Relaxed structures: YNbO4

Hydrostatic pressure was applied to YNbO4. The atoms and the lattice relaxed at each pressure.

YNbO4 (P2/c), relaxed in AM05 (VASP):
{"group": "P2/c", "cell": {"a": 5.091, "b": 5.408, "c": 5.284, "beta": 96.15}, "sites": [["Nb", "2f", 0.5, 0.2995, 0.25], ["O", "4g", 0.2516, 0.0796, 0.0977], ["O", "4g", 0.2641, 0.441, 0.4828], ["Y", "2e", 0, 0.2401, 0.75]]}

YNbO4 (P2/c), relaxed in rev-vdW-DF2 (CP2K):
{"group": "P2/c", "cell": {"a": 5.127, "b": 5.439, "c": 5.332, "beta": 95.52}, "sites": [["Nb", "2f", 0.5, 0.2935, 0.25], ["O", "4g", 0.2522, 0.076, 0.0923], ["O", "4g", 0.2626, 0.4414, 0.4794], ["Y", "2e", 0, 0.2422, 0.75]]}

YNbO4 (P2/c), at 2.5 GPa, relaxed in r2SCAN (our DFT code):
{"group": "P2/c", "cell": {"a": 5.087, "b": 5.39, "c": 5.291, "beta": 95.54}, "sites": [["Nb", "2f", 0.5, 0.2943, 0.25], ["O", "4g", 0.2537, 0.0761, 0.0931], ["O", "4g", 0.2631, 0.4414, 0.4787], ["Y", "2e", 0, 0.2412, 0.75]]}

YNbO4 (P2/c), at 2.5 GPa, relaxed in PBEsol (our DFT code):
{"group": "P2/c", "cell": {"a": 5.07, "b": 5.356, "c": 5.26, "beta": 95.96}, "sites": [["Nb", "2f", 0.5, 0.2964, 0.25], ["O", "4g", 0.2525, 0.0747, 0.0944], ["O", "4g", 0.2627, 0.4428, 0.4804], ["Y", "2e", 0, 0.241, 0.75]]}

YNbO4 (P2/c), at 2.5 GPa, relaxed in AM05 (VASP):
{"group": "P2/c", "cell": {"a": 5.071, "b": 5.367, "c": 5.262, "beta": 96.04}, "sites": [["Nb", "2f", 0.5, 0.2976, 0.25], ["O", "4g", 0.2521, 0.0764, 0.0958], ["O", "4g", 0.2633, 0.4423, 0.4812], ["Y", "2e", 0, 0.2407, 0.75]]}

YNbO4 (P2/c), at 2.5 GPa, relaxed in rev-vdW-DF2 (CP2K):
{"group": "P2/c", "cell": {"a": 5.109, "b": 5.401, "c": 5.308, "beta": 95.51}, "sites": [["Nb", "2f", 0.5, 0.2927, 0.25], ["O", "4g", 0.2523, 0.0735, 0.0919], ["O", "4g", 0.2622, 0.4424, 0.4791], ["Y", "2e", 0, 0.2424, 0.75]]}

YNbO4 (P2/c), at 5 GPa, relaxed in r2SCAN (our DFT code):
{"group": "P2/c", "cell": {"a": 5.069, "b": 5.353, "c": 5.269, "beta": 95.41}, "sites": [["Nb", "2f", 0.5, 0.2924, 0.25], ["O", "4g", 0.2543, 0.0733, 0.0911], ["O", "4g", 0.2624, 0.4425, 0.4772], ["Y", "2e", 0, 0.2417, 0.75]]}

YNbO4 (P2/c), at 5 GPa, relaxed in PBEsol (our DFT code):
{"group": "P2/c", "cell": {"a": 5.052, "b": 5.321, "c": 5.236, "beta": 95.79}, "sites": [["Nb", "2f", 0.5, 0.2944, 0.25], ["O", "4g", 0.2531, 0.0719, 0.0921], ["O", "4g", 0.2621, 0.4436, 0.4793], ["Y", "2e", 0, 0.2414, 0.75]]}

YNbO4 (P2/c), at 5 GPa, relaxed in AM05 (VASP):
{"group": "P2/c", "cell": {"a": 5.052, "b": 5.329, "c": 5.239, "beta": 95.89}, "sites": [["Nb", "2f", 0.5, 0.2956, 0.25], ["O", "4g", 0.2528, 0.0733, 0.0936], ["O", "4g", 0.2625, 0.4434, 0.4796], ["Y", "2e", 0, 0.2412, 0.75]]}

YNbO4 (P2/c), at 5 GPa, relaxed in rev-vdW-DF2 (CP2K):
{"group": "P2/c", "cell": {"a": 5.091, "b": 5.365, "c": 5.283, "beta": 95.37}, "sites": [["Nb", "2f", 0.5, 0.2911, 0.25], ["O", "4g", 0.2531, 0.0708, 0.0897], ["O", "4g", 0.2616, 0.4433, 0.4781], ["Y", "2e", 0, 0.2427, 0.75]]}

YNbO4 (P2/c), at 7.5 GPa, relaxed in r2SCAN (our DFT code):
{"group": "P2/c", "cell": {"a": 5.052, "b": 5.319, "c": 5.247, "beta": 95.25}, "sites": [["Nb", "2f", 0.5, 0.2905, 0.25], ["O", "4g", 0.2548, 0.0707, 0.089], ["O", "4g", 0.2618, 0.4434, 0.476], ["Y", "2e", 0, 0.2422, 0.75]]}

YNbO4 (P2/c), at 7.5 GPa, relaxed in PBEsol (our DFT code):
{"group": "P2/c", "cell": {"a": 5.034, "b": 5.287, "c": 5.214, "beta": 95.6}, "sites": [["Nb", "2f", 0.5, 0.2922, 0.25], ["O", "4g", 0.2539, 0.0691, 0.0895], ["O", "4g", 0.2615, 0.4446, 0.4779], ["Y", "2e", 0, 0.2419, 0.75]]}

YNbO4 (P2/c), at 7.5 GPa, relaxed in AM05 (VASP):
{"group": "P2/c", "cell": {"a": 5.034, "b": 5.294, "c": 5.217, "beta": 95.71}, "sites": [["Nb", "2f", 0.5, 0.2935, 0.25], ["O", "4g", 0.2535, 0.0705, 0.0911], ["O", "4g", 0.2618, 0.4443, 0.4783], ["Y", "2e", 0, 0.2417, 0.75]]}

YNbO4 (P2/c), at 7.5 GPa, relaxed in r2SCAN+D3(BJ) (our DFT code):
{"group": "P2/c", "cell": {"a": 5.041, "b": 5.297, "c": 5.232, "beta": 95.13}, "sites": [["Nb", "2f", 0.5, 0.2892, 0.25], ["O", "4g", 0.2552, 0.069, 0.0874], ["O", "4g", 0.2615, 0.444, 0.4753], ["Y", "2e", 0, 0.2425, 0.75]]}

YNbO4 (P2/c), at 7.5 GPa, relaxed in rev-vdW-DF2 (CP2K):
{"group": "P2/c", "cell": {"a": 5.071, "b": 5.322, "c": 5.26, "beta": 94.91}, "sites": [["Nb", "2f", 0.5, 0.2869, 0.25], ["O", "4g", 0.2553, 0.0666, 0.0841], ["O", "4g", 0.2606, 0.4451, 0.4745], ["Y", "2e", 0, 0.2433, 0.75]]}
